Relaxed structures: Ru5Ir

A uniaxial stress strained Ru5Ir along [1-100]. Positive strain is tensile. The atoms and the rest of the lattice relaxed, so that the only stress is the imposed one.

Ru5Ir (P-6m2), +0.8% uniaxial strain along [1-100], relaxed in PBEsol (GPAW):
{"group": "Amm2", "cell": {"a": 12.767, "b": 2.691, "c": 4.708}, "sites": [["Ir", "2b", 0.5, 0, 0.3336], ["Ru", "2a", 0, 0, 0.6664], ["Ru", "4c", 0.1661, 0, 0.3337], ["Ru", "4c", 0.3301, 0, 0.6664]]}

Ru5Ir (P-6m2), +1.6% uniaxial strain along [1-100], relaxed in PBEsol (GPAW):
{"group": "Amm2", "cell": {"a": 12.745, "b": 2.686, "c": 4.745}, "sites": [["Ir", "2b", 0.5, 0, 0.3338], ["Ru", "2a", 0, 0, 0.6661], ["Ru", "4c", 0.1661, 0, 0.334], ["Ru", "4c", 0.3301, 0, 0.6661]]}

Ru5Ir (P-6m2), +2.4% uniaxial strain along [1-100], relaxed in PBEsol (GPAW):
{"group": "Amm2", "cell": {"a": 12.724, "b": 2.682, "c": 4.782}, "sites": [["Ir", "2b", 0.5, 0, 0.3341], ["Ru", "2a", 0, 0, 0.6658], ["Ru", "4c", 0.1661, 0, 0.3342], ["Ru", "4c", 0.3302, 0, 0.6658]]}

Ru5Ir (P-6m2), +2.4% uniaxial strain along [1-100], other dimensions held, relaxed in PBEsol (GPAW):
{"group": "Amm2", "cell": {"a": 12.788, "b": 2.696, "c": 4.782}, "sites": [["Ir", "2b", 0.5, 0, 0.3339], ["Ru", "2a", 0, 0, 0.666], ["Ru", "4c", 0.1662, 0, 0.334], ["Ru", "4c", 0.3301, 0, 0.666]]}
